MgAg8Sn2 (C2/m)

The starting structure is a calculated one from the Alexandria database (agm003515217).

Method
The geometry is from r2SCAN (our DFT code, 500 eV cutoff) under symmetry constraints. Values from PBEsol (our DFT code) and the machine-learned potential SevenNet-l3i5 follow a separate relaxation.

Computing times, on virtual CPUs of a shared AMD EPYC server
Method | k-points | One run
r2SCAN (our DFT code) | 8×5×8 | 2.1 min on 2 CPUs
r2SCAN (VASP) | 8×5×8 | not given
PBEsol (our DFT code) | 8×5×8 | 65 s on 2 CPUs
r2SCAN+rVV10 (our DFT code) | 8×5×8 | 58 s on 2 CPUs
HSE06 (our DFT code) | 8×5×8 | 57 s on 16 CPUs
HSE12s (our DFT code) | 8×5×8 | 64 s on 16 CPUs
SevenNet-l3i5 | n/a | under 1 s on 1 CPU
One run is the wall time to compute the 11-atom cell from scratch, at fixed geometry with those k-points, plus any analysis of its bands, orbitals and charges, which differs between methods.

The density of states is a broadened average over interpolated bands, and can be 20% or more from the value at the Fermi level itself.

Structure
The crystal is monoclinic (C2/m). Its primitive cell in POSCAR format:
MgAg8Sn2
1.0
0 4.1439 0
2.3715 0 -6.2111
-7.6664 -2.0719 -0.7507
Mg Ag Sn
1 8 2
Direct
0 0 0
0.9144 0.5466 0.8289
0.0856 0.4534 0.1711
0.8225 0.082 0.6449
0.1775 0.918 0.3551
0.6312 0.1826 0.2623
0.3688 0.8174 0.7377
0.5437 0.7326 0.0874
0.4563 0.2674 0.9126
0.7227 0.6501 0.4453
0.2773 0.3499 0.5547

Properties
Property | Method and value
Formation energy (eV/atom) | r2SCAN gives −0.009, PBEsol gives −0.075, SevenNet-l3i5 gives −0.068
Volume per atom (Å³) | r2SCAN gives 18.61, PBEsol gives 18.00, SevenNet-l3i5 gives 19.29
Bulk modulus (GPa) | PBEsol gives 95, SevenNet-l3i5 gives 80
Density of states within 0.4 eV of E_F (states/eV per atom) | r2SCAN gives 0.26, PBEsol gives 0.27
Shear modulus (GPa) | PBEsol gives 23, SevenNet-l3i5 gives 12
Debye temperature from elasticity (K) | PBEsol gives 199, SevenNet-l3i5 gives 148

It has no band gap in r2SCAN. It has none in HSE06 or HSE12s either.

Stability
At 0 K, PBEsol finds no imaginary vibration at the zone centre.